Relaxed structures: AgAlGeS4

The Al and Ag atoms of AgAlGeS4 were arranged in different patterns on the sites that they share. All patterns used one cell of 21 atoms with 6 of these sites, and the atoms and the lattice relaxed.

AgAlGeS4 (I-4), relaxed in r2SCAN (VASP):
{"group": "I-4", "cell": {"a": 5.726, "c": 9.664}, "sites": [["Ag", "2b", 0, 0, 0.5], ["Al", "2a", 0, 0, 0], ["Ge", "2c", 0, 0.5, 0.25], ["S", "8g", 0.2154, 0.7571, 0.1333]]}

AgAlGeS4 (C2), relaxed in PBEsol (VASP) (doubtful: it relaxed to a cell whose proportions differ from the given one's by over 8%):
{"group": "C2", "cell": {"a": 7.869, "b": 9.934, "c": 12.403, "beta": 108.37}, "sites": [["Ag", "2a", 0, 0.1551, 0], ["Ag", "4c", 0.1531, 0.1552, 0.3473], ["Al", "2a", 0, 0.6846, 0], ["Al", "4c", 0.1494, 0.6747, 0.3262], ["Ge", "2b", 0, 0.4151, 0.5], ["Ge", "4c", 0.1405, 0.919, 0.8329], ["S", "4c", 0.0895, 0.7983, 0.6729], ["S", "4c", 0.0997, 0.5465, 0.1599], ["S", "4c", 0.1003, 0.0224, 0.174], ["S", "4c", 0.1044, 0.3002, 0.6622], ["S", "4c", 0.2295, 0.5284, 0.4732], ["S", "4c", 0.242, 0.8029, 0.9953]]}

AgAlGeS4 (P1), relaxed in PBEsol (VASP) (doubtful: it relaxed to a cell whose proportions differ from the given one's by over 8%):
21
Lattice="5.0998 0.007 3.8279 5.0972 0.0108 -3.8228 0.0193 11.721 3.8192" pbc="T T T"
S 3.894 0.065 -1.88
S 6.529 1.809 -0.052
S 1.313 2.005 -0.066
Al 0.098 0.042 -0.006
Ag 5.116 7.845 -0.027
Ag 5.168 3.943 0.1
S 6.57 5.894 0.15
Ge 7.674 1.979 1.829
S 3.436 7.822 1.792
S 3.884 0.041 1.919
S 8.855 3.822 1.901
S 8.719 7.931 1.853
Ge 7.662 9.762 1.905
S 3.653 3.877 2.042
Ge 2.494 5.886 2.056
Ag 5.04 7.692 3.627
Al 4.997 3.978 3.809
S 6.471 9.818 3.808
S 1.423 9.981 3.797
S 6.435 5.662 3.904
Al 5.272 11.679 3.874
